Relaxed structures: Nb2CN

A uniaxial stress strained Nb2CN along [100]. Positive strain is tensile. Indices refer to the conventional cell of the ordered crystal (P4/mmm). On the cubic axes of the simpler crystal in which C and N aren't told apart, [100] is of the type <110>. The atoms and the rest of the lattice relaxed, so that the only stress is the imposed one.

Nb2CN (P4/mmm), unstable to distortion according to a learned potential, relaxed in LAK (VASP):
{"group": "P4/mmm", "cell": {"a": 3.168, "c": 4.484}, "sites": [["C", "1a", 0, 0, 0], ["N", "1d", 0.5, 0.5, 0.5], ["Nb", "1b", 0, 0, 0.5], ["Nb", "1c", 0.5, 0.5, 0]]}

Nb2CN (P4/mmm), +1.5% uniaxial strain along [100], relaxed in r2SCAN (VASP):
{"group": "Pmmm", "cell": {"a": 3.124, "b": 3.19, "c": 4.439}, "sites": [["C", "1a", 0, 0, 0], ["N", "1h", 0.5, 0.5, 0.5], ["Nb", "1c", 0, 0, 0.5], ["Nb", "1f", 0.5, 0.5, 0]]}

Nb2CN (P4/mmm), +1.5% uniaxial strain along [100], relaxed in PBE (VASP):
{"group": "Pmmm", "cell": {"a": 3.127, "b": 3.193, "c": 4.444}, "sites": [["C", "1a", 0, 0, 0], ["N", "1h", 0.5, 0.5, 0.5], ["Nb", "1c", 0, 0, 0.5], ["Nb", "1f", 0.5, 0.5, 0]]}

Nb2CN (P4/mmm), +3% uniaxial strain along [100], relaxed in r2SCAN (VASP):
{"group": "Pmmm", "cell": {"a": 3.106, "b": 3.237, "c": 4.428}, "sites": [["C", "1a", 0, 0, 0], ["N", "1h", 0.5, 0.5, 0.5], ["Nb", "1c", 0, 0, 0.5], ["Nb", "1f", 0.5, 0.5, 0]]}

Nb2CN (P4/mmm), +3% uniaxial strain along [100], relaxed in PBE (VASP):
{"group": "Pmmm", "cell": {"a": 3.109, "b": 3.24, "c": 4.434}, "sites": [["C", "1a", 0, 0, 0], ["N", "1h", 0.5, 0.5, 0.5], ["Nb", "1c", 0, 0, 0.5], ["Nb", "1f", 0.5, 0.5, 0]]}

Nb2CN (P4/mmm), +4.5% uniaxial strain along [100], relaxed in r2SCAN (VASP):
{"group": "Pmmm", "cell": {"a": 3.086, "b": 3.284, "c": 4.417}, "sites": [["C", "1a", 0, 0, 0], ["N", "1h", 0.5, 0.5, 0.5], ["Nb", "1c", 0, 0, 0.5], ["Nb", "1f", 0.5, 0.5, 0]]}

Nb2CN (P4/mmm), +4.5% uniaxial strain along [100], relaxed in PBE (VASP):
{"group": "Pmmm", "cell": {"a": 3.088, "b": 3.288, "c": 4.424}, "sites": [["C", "1a", 0, 0, 0], ["N", "1h", 0.5, 0.5, 0.5], ["Nb", "1c", 0, 0, 0.5], ["Nb", "1f", 0.5, 0.5, 0]]}

Nb2CN (P4/mmm), +4.5% uniaxial strain along [100], relaxed in LAK (VASP):
{"group": "Pmmm", "cell": {"a": 3.114, "b": 3.31, "c": 4.451}, "sites": [["C", "1a", 0, 0, 0], ["N", "1h", 0.5, 0.5, 0.5], ["Nb", "1c", 0, 0, 0.5], ["Nb", "1f", 0.5, 0.5, 0]]}

Nb2CN (P4/mmm), +4.5% uniaxial strain along [100], other dimensions held, relaxed in r2SCAN (VASP):
{"group": "Pmmm", "cell": {"a": 3.142, "b": 3.284, "c": 4.448}, "sites": [["C", "1a", 0, 0, 0], ["N", "1h", 0.5, 0.5, 0.5], ["Nb", "1c", 0, 0, 0.5], ["Nb", "1f", 0.5, 0.5, 0]]}

Nb2CN (P4/mmm), +4.5% uniaxial strain along [100], other dimensions held, relaxed in PBE (VASP):
{"group": "Pmmm", "cell": {"a": 3.146, "b": 3.288, "c": 4.453}, "sites": [["C", "1a", 0, 0, 0], ["N", "1h", 0.5, 0.5, 0.5], ["Nb", "1c", 0, 0, 0.5], ["Nb", "1f", 0.5, 0.5, 0]]}
